Relaxed structures: MoBr4

In MoBr4, one Br atom in 24 (site 1 of 3) was replaced by Cl or Se. All runs used one cell of 30 atoms, in which the atoms and the lattice relaxed.

Cl substituting for Br (site 1 of 3) in MoBr4 (C2/m), 1 in 24, spin-polarized, relaxed in r2SCAN+rVV10:
30
Lattice="-5.5781 0 6.5482 6.5875 0 6.2875 -6.0828 10.3671 0.1303" pbc="T T T"
Br -4.628 6.934 1.096
Br -1.323 1.655 2.057
Br -1.335 5.243 2.056
Br 1.828 1.788 4.366
Br -4.224 1.657 4.504
Br -4.223 5.249 4.503
Br -4.255 8.579 4.496
Br 4.889 0 5.156
Br -1.179 3.466 5.298
Br -7.262 6.901 5.429
Br -0.951 0 5.472
Br -0.928 6.921 5.461
Mo 0.505 2.007 6.422
Mo 0.514 4.917 6.423
Mo 0.505 8.93 6.415
Mo -5.578 1.437 6.545
Mo -5.569 5.45 6.553
Mo -5.578 8.36 6.553
Br 1.949 0 7.382
Br -4.124 3.433 7.514
Br 2.199 3.455 7.546
Cl -4.003 0 7.586
Br -3.883 6.912 7.677
Br -0.844 1.794 8.461
Br -0.83 5.124 8.474
Br -0.818 8.713 8.475
Br -6.927 8.574 8.591
Br -3.718 5.118 10.921
Br -3.719 8.71 10.922
Br -0.423 3.446 11.879

Cl substituting for Br (site 1 of 3) in MoBr4 (C2/m), 1 in 24, spin-polarized, relaxed in rVV10:
30
Lattice="-5.5802 0 6.5718 6.565 0 6.289 -6.0726 10.5132 0.1414" pbc="T T T"
Br -4.595 7.031 1.127
Br -1.345 1.678 2.083
Br -1.354 5.316 2.084
Br 1.839 1.808 4.35
Br -4.202 1.682 4.5
Br -4.204 5.323 4.5
Br -4.234 8.705 4.492
Br 4.845 0 5.135
Br -1.215 3.516 5.29
Br -7.288 6.997 5.432
Br -0.986 0 5.465
Br -0.96 7.019 5.454
Mo 0.491 2.032 6.435
Mo 0.502 4.988 6.436
Mo 0.495 9.053 6.427
Mo -5.578 1.46 6.569
Mo -5.57 5.525 6.578
Mo -5.581 8.481 6.577
Br 1.956 0 7.417
Cl -3.985 0 7.627
Br -4.102 3.483 7.557
Br 2.21 3.503 7.581
Br -3.863 7.01 7.722
Br -0.886 1.814 8.5
Br -0.862 5.197 8.515
Br -0.852 8.835 8.514
Br -6.959 8.699 8.641
Br -3.711 5.19 10.93
Br -3.71 8.831 10.93
Br -0.468 3.494 11.885

Se substituting for Br (site 1 of 3) in MoBr4 (C2/m), 1 in 24, spin-polarized, relaxed in r2SCAN+rVV10:
30
Lattice="-5.5678 0 6.5296 6.6106 0 6.2995 -6.0892 10.4049 0.115" pbc="T T T"
Br -4.616 6.947 1.085
Br -1.378 1.679 1.998
Br -1.304 5.268 2.069
Br 1.832 1.789 4.351
Br -4.305 1.682 4.452
Br -4.203 5.279 4.489
Br -4.258 8.615 4.466
Br 4.94 0 5.195
Br -1.172 3.47 5.298
Br -7.262 6.935 5.413
Br -0.964 0 5.475
Br -0.908 6.902 5.465
Mo 0.513 2.012 6.42
Mo 0.522 4.931 6.41
Mo -5.567 5.474 6.525
Mo -5.576 8.393 6.535
Mo 0.591 8.993 6.455
Mo -5.498 1.412 6.57
Br 1.948 0 7.366
Br -4.095 3.457 7.5
Br 2.218 3.465 7.524
Se -3.877 0 7.632
Br -3.871 6.94 7.639
Br -0.856 8.726 8.413
Br -0.824 1.815 8.469
Br -0.782 5.136 8.483
Br -6.913 8.59 8.584
Br -3.682 5.126 10.903
Br -3.783 8.723 10.866
Br -0.387 3.503 11.88

Se substituting for Br (site 1 of 3) in MoBr4 (C2/m), 1 in 24, spin-polarized, relaxed in rVV10:
30
Lattice="-5.5713 0 6.557 6.5723 0 6.2897 -6.0718 10.5547 0.1337" pbc="T T T"
Br -4.577 7.044 1.119
Br -1.388 1.708 2.04
Br -1.322 5.345 2.094
Br 1.825 1.81 4.33
Br -4.28 1.714 4.449
Br -4.193 5.359 4.486
Br -4.246 8.745 4.463
Br 4.877 0 5.168
Br -1.22 3.517 5.288
Br -7.292 7.038 5.422
Br -1.013 0 5.47
Br -0.954 6.999 5.455
Mo 0.491 2.035 6.43
Mo 0.499 5.005 6.417
Mo 0.569 9.123 6.463
Mo -5.502 1.432 6.596
Mo -5.573 5.55 6.55
Mo -5.581 8.519 6.564
Br 1.95 0 7.394
Br -4.076 3.511 7.543
Br 2.221 3.516 7.549
Se -3.853 0 7.672
Br -3.851 7.038 7.683
Br -0.862 1.84 8.509
Br -0.822 5.21 8.517
Br -0.887 8.847 8.463
Br -6.934 8.714 8.643
Br -3.692 5.196 10.909
Br -3.78 8.841 10.872
Br -0.454 3.555 11.878
